Relaxed structures: Se2MoO9

In Se2MoO9 at 9 GPa, every Se atom was replaced by Te or Re. Each began in the structure of Se2MoO9, and the atoms and the lattice relaxed at 9 GPa within its symmetry.

Te2MoO9 (Cmmm), at 9 GPa, relaxed in PBEsol (VASP):
{"group": "Cmmm", "cell": {"a": 7.11, "b": 12.52, "c": 3.742}, "sites": [["Mo", "2b", 0, 0.5, 0], ["O", "2c", 0, 0.5, 0.5], ["O", "4f", 0.25, 0.25, 0.5], ["O", "4i", 0, 0.1958, 0], ["O", "8p", 0.1881, 0.3961, 0], ["Te", "4e", 0.25, 0.25, 0]]}

Re2MoO9 (Cmmm), at 9 GPa, relaxed in PBEsol (VASP):
{"group": "Cmmm", "cell": {"a": 7.231, "b": 12.552, "c": 3.725}, "sites": [["Mo", "2b", 0, 0.5, 0], ["O", "2c", 0, 0.5, 0.5], ["O", "4f", 0.25, 0.25, 0.5], ["O", "4i", 0, 0.2123, 0], ["O", "8p", 0.1828, 0.393, 0], ["Re", "4e", 0.25, 0.25, 0]]}
